Computed properties of Ti2NbAl8 (Cm)

This crystal was modelled from Nb3Al8 (C2/m; itself made from Mo3Al8 by substitution) by replacing 66.7% of the Nb by Ti in an ordered pattern.

The geometry is from PBE (our DFT code, 420 eV cutoff) under symmetry constraints. Single-point runs followed with r2SCAN+rVV10 (VASP). Values from the machine-learned potential PET-OMat-S follow a separate relaxation.

Computing times, on virtual CPUs of a shared Intel Xeon (Granite Rapids) server
Method | k-points | One run
PBE (our DFT code) | 9×9×3 | 2.2 min on 1 CPU
r2SCAN+rVV10 (VASP) | 9×9×3 | not given
PET-OMat-S | n/a | under 1 s on 1 CPU
One run is the wall time to compute the 11-atom cell from scratch, at fixed geometry with those k-points, plus any analysis of its bands, orbitals and charges, which differs between methods.

The density of states is a broadened average over interpolated bands, and can be 20% or more from the value at the Fermi level itself.

The crystal is monoclinic (Cm). Its primitive cell in POSCAR format:
Ti2NbAl8
1.0
4.7531 -1.9244 -0.1173
4.7531 1.9244 -0.1173
-2.2121 0 9.7535
Al Ti Nb
8 2 1
Direct
0.2675 0.2675 0.9108
0.7297 0.7297 0.09
0.4604 0.4604 0.1775
0.5361 0.5361 0.8194
0.1927 0.1927 0.274
0.8067 0.8067 0.7269
0.3615 0.3615 0.5467
0.6447 0.6447 0.4554
0.9979 0.9979 0.9989
0.0803 0.0803 0.6396
0.9224 0.9224 0.3608

Property | Method and value
Formation energy (eV/atom) | PBE gives −0.352, PET-OMat-S gives −0.350
Volume per atom (Å³) | PBE gives 16.13, PET-OMat-S gives 16.10
Bulk modulus (GPa) | PET-OMat-S gives 111
Density of states within 0.4 eV of E_F (states/eV per atom) | PBE gives 0.45, r2SCAN+rVV10 gives 0.40

It has no band gap in PBE.

At 0 K, PET-OMat-S finds no imaginary vibration in a supercell of 44 atoms. Its PBE energy of mixing from Nb3Al8 and Ti3Al8 in the C2/m structure is −5 meV/atom.